Relaxed structures: TaNbC2

In TaNbC2, every Nb atom was replaced by Si, Ti or V. Each began in the structure of TaNbC2, and the atoms and the lattice relaxed within its symmetry.

TaSiC2 (P-6m2), unstable to distortion according to a learned potential, relaxed in PBEsol (our DFT code):
{"group": "P-6m2", "cell": {"a": 3.487, "c": 4.439}, "sites": [["C", "1c", "1/3", "2/3", 0], ["C", "1f", "2/3", "1/3", 0.5], ["Si", "1e", "2/3", "1/3", 0], ["Ta", "1d", "1/3", "2/3", 0.5]]}

TaSiC2 (P-6m2), unstable to distortion according to a learned potential, relaxed in PBE (GPAW):
{"group": "P-6m2", "cell": {"a": 3.515, "c": 4.496}, "sites": [["C", "1c", "1/3", "2/3", 0], ["C", "1f", "2/3", "1/3", 0.5], ["Si", "1e", "2/3", "1/3", 0], ["Ta", "1d", "1/3", "2/3", 0.5]]}

TaSiC2 (P-6m2), unstable to distortion according to a learned potential, relaxed in r2SCAN+SOC (our DFT code):
{"group": "P-6m2", "cell": {"a": 3.489, "c": 4.471}, "sites": [["C", "1c", "1/3", "2/3", 0], ["C", "1f", "2/3", "1/3", 0.5], ["Si", "1e", "2/3", "1/3", 0], ["Ta", "1d", "1/3", "2/3", 0.5]]}

TaTiC2 (P-6m2), relaxed in r2SCAN (our DFT code):
{"group": "P-6m2", "cell": {"a": 3.654, "c": 4.343}, "sites": [["C", "1c", "1/3", "2/3", 0], ["C", "1f", "2/3", "1/3", 0.5], ["Ta", "1d", "1/3", "2/3", 0.5], ["Ti", "1e", "2/3", "1/3", 0]]}

TaTiC2 (P-6m2), relaxed in r2SCAN+SOC (our DFT code):
{"group": "P-6m2", "cell": {"a": 3.653, "c": 4.342}, "sites": [["C", "1c", "1/3", "2/3", 0], ["C", "1f", "2/3", "1/3", 0.5], ["Ta", "1d", "1/3", "2/3", 0.5], ["Ti", "1e", "2/3", "1/3", 0]]}

TaVC2 (P-6m2), relaxed in r2SCAN (our DFT code):
{"group": "P-6m2", "cell": {"a": 3.591, "c": 4.264}, "sites": [["C", "1c", "1/3", "2/3", 0], ["C", "1f", "2/3", "1/3", 0.5], ["Ta", "1d", "1/3", "2/3", 0.5], ["V", "1e", "2/3", "1/3", 0]]}

TaVC2 (P-6m2), relaxed in r2SCAN+SOC (our DFT code):
{"group": "P-6m2", "cell": {"a": 3.59, "c": 4.262}, "sites": [["C", "1c", "1/3", "2/3", 0], ["C", "1f", "2/3", "1/3", 0.5], ["Ta", "1d", "1/3", "2/3", 0.5], ["V", "1e", "2/3", "1/3", 0]]}

TaVC2 (P-6m2), held on the lattice of TaNbC2, relaxed in r2SCAN (our DFT code):
{"group": "P-6m2", "cell": {"a": 3.696, "c": 4.428}, "sites": [["C", "1c", "1/3", "2/3", 0], ["C", "1f", "2/3", "1/3", 0.5], ["Ta", "1d", "1/3", "2/3", 0.5], ["V", "1e", "2/3", "1/3", 0]]}

TaVC2 (P-6m2), held on the lattice of TaNbC2, relaxed in PBEsol (our DFT code):
{"group": "P-6m2", "cell": {"a": 3.68, "c": 4.396}, "sites": [["C", "1c", "1/3", "2/3", 0], ["C", "1f", "2/3", "1/3", 0.5], ["Ta", "1d", "1/3", "2/3", 0.5], ["V", "1e", "2/3", "1/3", 0]]}

TaVC2 (P-6m2), held on the lattice of TaNbC2, relaxed in PBE (GPAW):
{"group": "P-6m2", "cell": {"a": 3.707, "c": 4.431}, "sites": [["C", "1c", "1/3", "2/3", 0], ["C", "1f", "2/3", "1/3", 0.5], ["Ta", "1d", "1/3", "2/3", 0.5], ["V", "1e", "2/3", "1/3", 0]]}

TaVC2 (P-6m2), held on the lattice of TaNbC2, relaxed in r2SCAN+SOC (our DFT code):
{"group": "P-6m2", "cell": {"a": 3.696, "c": 4.426}, "sites": [["C", "1c", "1/3", "2/3", 0], ["C", "1f", "2/3", "1/3", 0.5], ["Ta", "1d", "1/3", "2/3", 0.5], ["V", "1e", "2/3", "1/3", 0]]}
